Relaxed structures: Nb4As3P

In Nb4As3P, one P atom in 6 was replaced by C, Se or Sb. All runs used one cell of 48 atoms, in which the atoms and the lattice relaxed.

C substituting for P in Nb4As3P (Cm), 1 in 6, relaxed in r2SCAN:
48
Lattice="-4.155 5.1279 -6.555 -4.155 -5.1279 -6.555 -7.9932 5.1279 6.5399" pbc="T T T"
As -8.364 0 -9.554
Nb -6.447 -1.626 -8.826
Nb -6.447 1.626 -8.826
Nb -9.792 1.715 -8.197
P -5.984 -3.431 -7.092
C -6 0 -7.097
P -12.084 1.702 -7.11
P -5.984 3.431 -7.092
As -9.298 0 -6.303
As -9.258 3.394 -6.288
As -15.361 5.128 -6.298
Nb -7.29 -1.618 -5.878
Nb -7.29 1.618 -5.878
Nb -13.455 3.415 -5.805
Nb -7.378 5.128 -5.79
Nb -4.714 0 -5.044
Nb -10.728 1.713 -4.951
Nb -10.707 5.128 -4.957
Nb -4.646 -3.422 -4.943
Nb -4.646 3.422 -4.943
As -7.016 3.386 -3.859
As -13.086 5.128 -3.856
As -7.016 6.87 -3.859
As -7.012 0 -3.825
As -4.177 -1.714 -3.021
As -10.28 0 -3.023
As -4.177 1.714 -3.021
As -10.299 3.437 -2.996
As -10.299 6.819 -2.996
Nb -8.399 -1.712 -2.397
Nb -2.315 0 -2.39
Nb -8.399 1.712 -2.397
Nb -8.387 5.128 -2.412
Nb -5.608 0 -1.628
Nb -11.704 1.708 -1.639
Nb -5.637 3.413 -1.642
Nb -11.838 5.128 -1.584
Nb -11.704 8.548 -1.639
P -7.909 0 -0.554
P -7.929 3.425 -0.555
As -5.103 1.734 0.267
As -11.222 3.412 0.254
As -11.222 6.844 0.254
Nb -9.3 1.713 0.75
Nb -9.304 5.128 0.769
Nb -6.573 3.414 1.604
As -8.945 3.391 2.725
As -8.945 6.865 2.725

C substituting for P in Nb4As3P (Cm), 1 in 6, relaxed in PBEsol:
48
Lattice="-4.0836 5.1 -6.5021 -4.0836 -5.1 -6.5021 -7.8999 5.1 6.5151" pbc="T T T"
As -8.234 0 -9.472
Nb -6.337 -1.618 -8.753
Nb -6.337 1.618 -8.753
Nb -9.64 1.706 -8.122
P -5.892 -3.413 -7.032
C -5.901 0 -7.035
P -5.892 3.413 -7.032
As -9.163 0 -6.242
As -9.119 3.373 -6.227
As -15.139 5.1 -6.222
Nb -7.175 -1.61 -5.823
Nb -7.175 1.61 -5.823
Nb -13.252 3.397 -5.737
Nb -7.26 5.1 -5.735
Nb -4.633 0 -4.996
Nb -4.567 -3.405 -4.897
Nb -10.568 1.705 -4.892
Nb -4.567 3.405 -4.897
Nb -10.546 5.1 -4.9
As -6.913 0 -3.785
As -6.919 3.363 -3.824
As -12.905 5.1 -3.801
As -6.919 6.837 -3.824
As -4.116 -1.705 -2.995
As -10.139 0 -2.98
As -4.116 1.705 -2.995
As -10.159 3.42 -2.95
As -10.159 6.78 -2.95
Nb -8.277 -1.703 -2.358
Nb -2.274 0 -2.367
Nb -8.277 1.703 -2.358
Nb -8.263 5.1 -2.377
Nb -5.524 0 -1.603
Nb -11.537 1.697 -1.6
Nb -5.557 3.394 -1.62
Nb -11.537 8.503 -1.6
Nb -11.668 5.1 -1.545
P -7.802 0 -0.534
P -7.823 3.409 -0.533
P -7.823 6.791 -0.533
As -5.035 1.727 0.275
As -11.071 3.392 0.279
As -11.071 6.808 0.279
Nb -9.168 1.703 0.765
Nb -9.175 5.1 0.789
Nb -6.485 3.395 1.61
As -8.836 3.368 2.729
As -8.836 6.832 2.729

Se substituting for P in Nb4As3P (Cm), 1 in 6, relaxed in r2SCAN:
48
Lattice="-4.1651 5.1616 -6.5806 -4.1651 -5.1616 -6.5806 -8.0253 5.1616 6.5735" pbc="T T T"
As -8.379 0 -9.609
Nb -6.492 -1.755 -9.023
Nb -6.492 1.755 -9.023
Nb -9.809 1.718 -8.211
Se -6.031 0 -7.13
P -12.114 1.724 -7.128
P -6.033 3.443 -7.131
As -9.326 0 -6.306
As -9.335 3.449 -6.315
As -15.416 5.162 -6.32
Nb -7.432 -1.758 -5.782
Nb -7.432 1.758 -5.782
Nb -13.491 3.443 -5.813
Nb -7.401 5.162 -5.812
Nb -4.662 -3.438 -4.97
Nb -10.754 1.722 -4.967
Nb -4.662 3.438 -4.97
Nb -10.762 5.162 -4.964
Nb -4.635 0 -4.927
As -7.028 0 -3.854
As -7.027 3.453 -3.842
As -13.124 5.162 -3.848
As -7.027 6.87 -3.842
As -4.222 -1.719 -3.015
As -10.306 0 -3.015
As -4.222 1.719 -3.015
As -10.297 3.436 -3.022
As -10.297 6.887 -3.022
Nb -8.407 -1.719 -2.401
Nb -2.318 0 -2.4
Nb -8.407 1.719 -2.401
Nb -8.41 5.162 -2.394
Nb -11.694 5.162 -1.658
Nb -5.653 0 -1.636
Nb -11.744 1.722 -1.636
Nb -5.644 3.444 -1.63
Nb -11.744 8.602 -1.636
P -1.868 1.719 -0.55
P -7.956 0 -0.548
P -7.949 3.437 -0.547
As -5.17 1.712 0.266
As -11.238 3.444 0.264
As -11.238 6.88 0.264
Nb -9.326 1.719 0.767
Nb -9.32 5.162 0.76
Nb -6.589 3.44 1.613
As -8.953 3.451 2.724
As -8.953 6.872 2.724

Se substituting for P in Nb4As3P (Cm), 1 in 6, relaxed in PBEsol:
48
Lattice="-4.0946 5.1325 -6.5277 -4.0946 -5.1325 -6.5277 -7.9322 5.1325 6.5476" pbc="T T T"
As -8.25 0 -9.529
Nb -6.381 -1.742 -8.943
Nb -6.381 1.742 -8.943
Nb -9.654 1.708 -8.134
Se -5.939 0 -7.071
P -11.938 1.715 -7.055
P -5.938 3.425 -7.071
As -9.198 3.43 -6.254
As -9.189 0 -6.244
As -15.198 5.133 -6.245
Nb -7.285 5.133 -5.756
Nb -7.313 -1.745 -5.729
Nb -7.313 1.745 -5.729
Nb -13.294 3.423 -5.744
Nb -4.584 -3.418 -4.925
Nb -4.56 0 -4.888
Nb -10.594 1.712 -4.908
Nb -4.584 3.418 -4.925
Nb -10.601 5.133 -4.905
As -6.932 0 -3.814
As -6.929 3.434 -3.801
As -12.945 5.133 -3.796
As -6.929 6.831 -3.801
As -4.163 -1.709 -2.986
As -10.166 0 -2.973
As -4.163 1.709 -2.986
As -10.156 3.417 -2.98
As -10.156 6.848 -2.98
Nb -8.286 -1.71 -2.365
Nb -2.279 0 -2.378
Nb -8.286 1.71 -2.365
Nb -8.289 5.133 -2.357
Nb -5.571 0 -1.612
Nb -11.58 1.712 -1.599
Nb -5.56 3.425 -1.606
Nb -11.535 5.133 -1.617
Nb -11.58 8.553 -1.599
P -7.851 0 -0.528
P -1.844 1.708 -0.543
P -7.843 3.417 -0.527
As -5.103 1.702 0.274
As -11.089 3.424 0.286
As -11.089 6.841 0.286
Nb -9.199 1.709 0.783
Nb -9.191 5.133 0.775
Nb -6.499 3.42 1.62
As -8.844 3.432 2.724
As -8.844 6.833 2.724

Sb substituting for P in Nb4As3P (Cm), 1 in 6, relaxed in r2SCAN:
48
Lattice="-4.1692 5.1742 -6.6054 -4.1692 -5.1742 -6.6054 -8.0483 5.1742 6.6078" pbc="T T T"
As -8.377 0 -9.646
Nb -6.505 -1.805 -9.122
Nb -6.505 1.805 -9.122
Nb -9.825 1.715 -8.227
Sb -6.047 0 -7.16
P -6.052 3.441 -7.16
P -12.134 1.729 -7.149
As -9.327 0 -6.316
As -9.369 3.47 -6.337
As -15.45 5.174 -6.337
Nb -13.517 3.452 -5.828
Nb -7.414 5.174 -5.832
Nb -7.486 -1.811 -5.75
Nb -7.486 1.811 -5.75
Nb -4.67 -3.445 -4.99
Nb -10.771 1.72 -4.984
Nb -4.67 3.445 -4.99
Nb -10.79 5.174 -4.982
Nb -4.604 0 -4.884
As -7.038 0 -3.863
As -13.143 5.174 -3.856
As -7.032 3.483 -3.833
As -7.032 6.865 -3.833
As -4.247 -1.724 -3.004
As -10.323 0 -3.016
As -4.247 1.724 -3.004
As -10.302 3.431 -3.046
As -10.302 6.917 -3.046
Nb -8.419 -1.723 -2.403
Nb -2.322 0 -2.406
Nb -8.419 1.723 -2.403
Nb -8.427 5.174 -2.389
Nb -11.643 5.174 -1.688
Nb -5.68 0 -1.635
Nb -11.767 1.727 -1.636
Nb -5.656 3.459 -1.622
Nb -11.767 8.621 -1.636
P -1.883 1.733 -0.555
P -7.985 0 -0.544
P -7.965 3.445 -0.543
As -5.199 1.704 0.269
As -11.263 3.455 0.272
As -11.263 6.893 0.272
Nb -9.348 1.722 0.777
Nb -9.342 5.174 0.758
Nb -6.602 3.455 1.622
As -8.963 3.48 2.728
As -8.963 6.868 2.728

Sb substituting for P in Nb4As3P (Cm), 1 in 6, relaxed in PBEsol:
48
Lattice="-4.0948 5.1455 -6.5539 -4.0948 -5.1455 -6.5539 -7.9522 5.1455 6.5863" pbc="T T T"
As -8.239 0 -9.567
Nb -6.387 -1.796 -9.048
Nb -6.387 1.796 -9.048
Nb -9.662 1.705 -8.149
Sb -5.953 0 -7.103
P -11.95 1.721 -7.075
P -5.952 3.421 -7.101
As -9.181 0 -6.253
As -9.227 3.452 -6.275
As -15.222 5.145 -6.261
Nb -13.31 3.431 -5.757
Nb -7.291 5.145 -5.777
Nb -7.361 -1.802 -5.693
Nb -7.361 1.802 -5.693
Nb -4.588 -3.425 -4.947
Nb -10.604 1.71 -4.925
Nb -4.588 3.425 -4.947
Nb -10.625 5.145 -4.921
Nb -4.525 0 -4.842
As -6.937 0 -3.825
As -6.928 3.467 -3.791
As -12.958 5.145 -3.801
As -6.928 6.824 -3.791
As -4.187 -1.714 -2.975
As -10.175 0 -2.973
As -4.187 1.714 -2.975
As -10.155 3.411 -3.004
As -10.155 6.88 -3.004
Nb -8.29 -1.714 -2.366
Nb -2.281 0 -2.382
Nb -8.29 1.714 -2.366
Nb -8.301 5.145 -2.349
Nb -5.595 0 -1.611
Nb -11.596 1.718 -1.597
Nb -5.567 3.441 -1.595
Nb -11.474 5.145 -1.65
Nb -11.596 8.573 -1.597
P -7.877 0 -0.522
P -1.857 1.725 -0.548
P -7.855 3.424 -0.521
As -5.132 1.693 0.279
As -11.111 3.438 0.295
As -11.111 6.853 0.295
Nb -9.215 1.714 0.796
Nb -9.208 5.146 0.773
Nb -6.509 3.436 1.629
As -8.85 3.465 2.73
As -8.85 6.826 2.73
